Relaxed structures: RhBr3

In a sheet of RhBr3, one Br atom in 24 was replaced by S or Te. All runs used one cell of 32 atoms, in which the atoms and the in-plane lattice relaxed.

A sheet of RhBr3, relaxed in HSE06:
32
Lattice="6.3443 -10.9887 0 6.3443 10.9887 0 0 0 15.8853" pbc="T T F"
Br 7.469 -7.442 6.55
Br 4.096 -5.494 6.55
Br 7.469 -3.547 6.55
Br 4.297 -1.947 6.55
Br 10.641 -1.947 6.55
Br 0.923 0 6.55
Br 7.268 0 6.55
Br 4.297 1.947 6.55
Br 10.641 1.947 6.55
Br 7.469 3.547 6.55
Br 4.096 5.494 6.55
Br 7.469 7.442 6.55
Rh 6.344 -9.157 7.943
Rh 3.172 -3.663 7.943
Rh 9.516 -3.663 7.943
Rh 6.344 -1.831 7.943
Rh 6.344 1.831 7.943
Rh 3.172 3.663 7.943
Rh 9.516 3.663 7.943
Rh 6.344 9.157 7.943
Br 5.22 -7.442 9.336
Br 8.593 -5.494 9.336
Br 5.22 -3.547 9.336
Br 2.048 -1.947 9.336
Br 8.392 -1.947 9.336
Br 5.421 0 9.336
Br 11.765 0 9.336
Br 2.048 1.947 9.336
Br 8.392 1.947 9.336
Br 5.22 3.547 9.336
Br 8.593 5.494 9.336
Br 5.22 7.442 9.336

A sheet of RhBr3, relaxed in PBEsol:
32
Lattice="6.2852 -10.8863 0 6.2852 10.8863 0 0 0 15.8853" pbc="T T F"
Br 7.391 -7.358 6.558
Br 4.074 -5.443 6.558
Br 7.391 -3.529 6.558
Br 4.248 -1.915 6.558
Br 10.533 -1.915 6.558
Br 0.932 0 6.558
Br 7.217 0 6.558
Br 4.248 1.915 6.558
Br 10.533 1.915 6.558
Br 7.391 3.529 6.558
Br 4.074 5.443 6.558
Br 7.391 7.358 6.558
Rh 6.285 -9.072 7.943
Rh 3.143 -3.629 7.943
Rh 9.428 -3.629 7.943
Rh 6.285 -1.814 7.943
Rh 6.285 1.814 7.943
Rh 3.143 3.629 7.943
Rh 9.428 3.629 7.943
Rh 6.285 9.072 7.943
Br 5.18 -7.358 9.327
Br 8.496 -5.443 9.327
Br 5.18 -3.529 9.327
Br 2.037 -1.915 9.327
Br 8.322 -1.915 9.327
Br 5.353 0 9.327
Br 11.639 0 9.327
Br 2.037 1.915 9.327
Br 8.322 1.915 9.327
Br 5.18 3.529 9.327
Br 8.496 5.443 9.327
Br 5.18 7.358 9.327

A sheet of RhBr3, relaxed in r2SCAN:
32
Lattice="6.3484 -10.9957 0 6.3484 10.9957 0 0 0 15.8853" pbc="T T F"
Br 7.466 -7.434 6.539
Br 4.113 -5.498 6.539
Br 7.466 -3.562 6.539
Br 4.292 -1.936 6.539
Br 10.64 -1.936 6.539
Br 0.939 0 6.539
Br 7.287 0 6.539
Br 4.292 1.936 6.539
Br 10.64 1.936 6.539
Br 7.466 3.562 6.539
Br 4.113 5.498 6.539
Br 7.466 7.434 6.539
Rh 6.348 -9.163 7.943
Rh 3.174 -3.665 7.943
Rh 9.523 -3.665 7.943
Rh 6.348 -1.833 7.943
Rh 6.348 1.833 7.943
Rh 3.174 3.665 7.943
Rh 9.523 3.665 7.943
Rh 6.348 9.163 7.943
Br 5.231 -7.434 9.347
Br 8.584 -5.498 9.347
Br 5.231 -3.562 9.347
Br 2.056 -1.936 9.347
Br 8.405 -1.936 9.347
Br 5.41 0 9.347
Br 11.758 0 9.347
Br 2.056 1.936 9.347
Br 8.405 1.936 9.347
Br 5.231 3.562 9.347
Br 8.584 5.498 9.347
Br 5.231 7.434 9.347

S substituting for Br in a sheet of RhBr3, 1 in 24, spin-polarized, relaxed in HSE06:
32
Lattice="6.3454 -10.9352 0 6.3454 10.9352 0 0 0 15.8853" pbc="T T F"
Br 7.493 -7.523 6.497
Br 4.089 -5.445 6.523
Br 7.472 -3.53 6.53
Br 4.313 -1.897 6.541
Br 4.313 1.897 6.541
Br 7.472 3.53 6.53
Br 4.089 5.445 6.523
Br 7.493 7.523 6.497
Br 10.645 -1.915 6.57
Br 7.304 0 6.56
Br 10.645 1.915 6.57
S 0.802 0 6.778
Rh 6.363 -9.196 7.946
Rh 9.521 -3.663 7.933
Rh 3.174 -3.611 7.917
Rh 6.358 -1.824 7.942
Rh 6.358 1.824 7.942
Rh 3.174 3.611 7.917
Rh 9.521 3.663 7.933
Rh 6.363 9.196 7.946
Br 5.208 -7.349 9.34
Br 8.566 -5.497 9.288
Br 5.214 -3.536 9.32
Br 8.396 -1.967 9.343
Br 2.066 -1.902 9.338
Br 2.066 1.902 9.338
Br 8.396 1.967 9.343
Br 5.214 3.536 9.32
Br 8.566 5.497 9.288
Br 5.208 7.349 9.34
Br 5.45 0 9.352
Br 11.742 0 9.417

S substituting for Br in a sheet of RhBr3, 1 in 24, spin-polarized, relaxed in PBEsol:
32
Lattice="6.2791 -10.8448 0 6.2791 10.8448 0 0 0 15.8853" pbc="T T F"
Br 7.411 -7.443 6.5
Br 4.062 -5.404 6.533
Br 7.383 -3.511 6.54
Br 7.383 3.511 6.54
Br 4.062 5.404 6.533
Br 7.411 7.443 6.5
Br 4.254 -1.867 6.555
Br 10.522 -1.893 6.579
Br 7.241 0 6.571
Br 4.254 1.867 6.555
Br 10.522 1.893 6.579
S 0.781 0 6.751
Rh 6.31 -9.125 7.936
Rh 3.142 -3.587 7.919
Rh 9.421 -3.631 7.932
Rh 6.288 -1.807 7.947
Rh 6.288 1.807 7.947
Rh 3.142 3.587 7.919
Rh 9.421 3.631 7.932
Rh 6.31 9.125 7.936
Br 5.167 -7.277 9.335
Br 8.455 -5.447 9.28
Br 5.17 -3.524 9.315
Br 2.059 -1.881 9.335
Br 8.319 -1.937 9.336
Br 5.373 0 9.349
Br 2.059 1.881 9.335
Br 8.319 1.937 9.336
Br 5.17 3.524 9.315
Br 8.455 5.447 9.28
Br 5.167 7.277 9.335
Br 11.61 0 9.41

S substituting for Br in a sheet of RhBr3, 1 in 24, spin-polarized, relaxed in r2SCAN:
32
Lattice="6.3472 -10.9484 0 6.3472 10.9484 0 0 0 15.8853" pbc="T T F"
Br 7.49 -7.517 6.483
Br 4.105 -5.455 6.514
Br 7.467 -3.545 6.519
Br 4.304 -1.889 6.533
Br 7.317 0 6.549
Br 4.304 1.889 6.533
Br 7.467 3.545 6.519
Br 4.105 5.455 6.514
Br 7.49 7.517 6.483
Br 10.639 -1.909 6.559
Br 10.639 1.909 6.559
S 0.799 0 6.756
Rh 6.376 -9.219 7.934
Rh 9.524 -3.666 7.934
Rh 3.176 -3.619 7.918
Rh 6.358 -1.825 7.944
Rh 6.358 1.825 7.944
Rh 3.176 3.619 7.918
Rh 9.524 3.666 7.934
Rh 6.376 9.219 7.934
Br 8.553 -5.501 9.3
Br 5.223 -3.553 9.332
Br 5.223 3.553 9.332
Br 8.553 5.501 9.3
Br 5.217 -7.349 9.355
Br 8.406 -1.956 9.355
Br 2.076 -1.898 9.352
Br 5.435 0 9.365
Br 11.734 0 9.431
Br 2.076 1.898 9.352
Br 8.406 1.956 9.355
Br 5.217 7.349 9.355

Te substituting for Br in a sheet of RhBr3, 1 in 24, spin-polarized, relaxed in HSE06:
32
Lattice="6.3515 -11.0431 0 6.3515 11.0431 0 0 0 15.8853" pbc="T T F"
Br 7.487 -7.456 6.537
Br 7.472 -3.55 6.541
Br 4.297 -1.966 6.539
Te 0.991 0 6.486
Br 4.297 1.966 6.539
Br 7.472 3.55 6.541
Br 7.487 7.456 6.537
Br 4.107 -5.531 6.565
Br 10.656 -1.979 6.567
Br 7.281 0 6.558
Br 10.656 1.979 6.567
Br 4.107 5.531 6.565
Rh 6.375 -9.189 7.928
Rh 3.181 -3.691 7.937
Rh 6.349 -1.837 7.942
Rh 6.349 1.837 7.942
Rh 3.181 3.691 7.937
Rh 6.375 9.189 7.928
Rh 9.516 -3.692 7.96
Rh 9.516 3.692 7.96
Br 8.579 -5.535 9.323
Br 5.228 -3.56 9.328
Br 2.068 -1.966 9.326
Br 8.387 -1.969 9.339
Br 5.429 0 9.334
Br 11.82 0 9.299
Br 2.068 1.966 9.326
Br 8.387 1.969 9.339
Br 5.228 3.56 9.328
Br 8.579 5.535 9.323
Br 5.161 -7.434 9.41
Br 5.161 7.434 9.41

Te substituting for Br in a sheet of RhBr3, 1 in 24, spin-polarized, relaxed in PBEsol:
32
Lattice="6.2779 -10.9495 0 6.2779 10.9495 0 0 0 15.8853" pbc="T T F"
Br 7.392 -7.373 6.545
Br 7.374 -3.525 6.545
Te 1.013 0 6.478
Br 7.374 3.525 6.545
Br 7.392 7.373 6.545
Br 4.076 -5.491 6.572
Br 4.22 -1.932 6.559
Br 10.529 -1.944 6.573
Br 7.198 0 6.561
Br 4.22 1.932 6.559
Br 10.529 1.944 6.573
Br 4.076 5.491 6.572
Rh 6.317 -9.118 7.921
Rh 3.144 -3.671 7.942
Rh 6.265 -1.818 7.942
Rh 6.265 1.818 7.942
Rh 3.144 3.671 7.942
Rh 6.317 9.118 7.921
Rh 9.404 -3.651 7.953
Rh 9.404 3.651 7.953
Br 8.459 -5.474 9.314
Br 5.18 -3.55 9.323
Br 2.054 -1.957 9.337
Br 8.3 -1.93 9.324
Br 5.343 0 9.331
Br 11.683 0 9.291
Br 8.3 1.93 9.324
Br 2.054 1.957 9.337
Br 5.18 3.55 9.323
Br 8.459 5.474 9.314
Br 5.115 -7.368 9.402
Br 5.115 7.368 9.402

Te substituting for Br in a sheet of RhBr3, 1 in 24, spin-polarized, relaxed in r2SCAN:
32
Lattice="6.351 -11.0546 0 6.351 11.0546 0 0 0 15.8853" pbc="T T F"
Br 7.479 -7.447 6.526
Br 7.465 -3.565 6.532
Br 4.287 -1.957 6.532
Te 0.993 0 6.456
Br 7.292 0 6.548
Br 4.287 1.957 6.532
Br 7.465 3.565 6.532
Br 7.479 7.447 6.526
Br 4.122 -5.539 6.557
Br 10.646 -1.971 6.554
Br 10.646 1.971 6.554
Br 4.122 5.539 6.557
Rh 6.383 -9.209 7.913
Rh 3.181 -3.699 7.941
Rh 6.347 -1.839 7.944
Rh 6.347 1.839 7.944
Rh 3.181 3.699 7.941
Rh 6.383 9.209 7.913
Rh 9.516 -3.694 7.961
Rh 9.516 3.694 7.961
Br 8.564 -5.538 9.337
Br 5.235 -3.577 9.343
Br 2.072 -1.962 9.341
Br 5.412 0 9.347
Br 11.806 0 9.305
Br 2.072 1.962 9.341
Br 5.235 3.577 9.343
Br 8.564 5.538 9.337
Br 5.173 -7.435 9.423
Br 8.395 -1.957 9.351
Br 8.395 1.957 9.351
Br 5.173 7.435 9.423
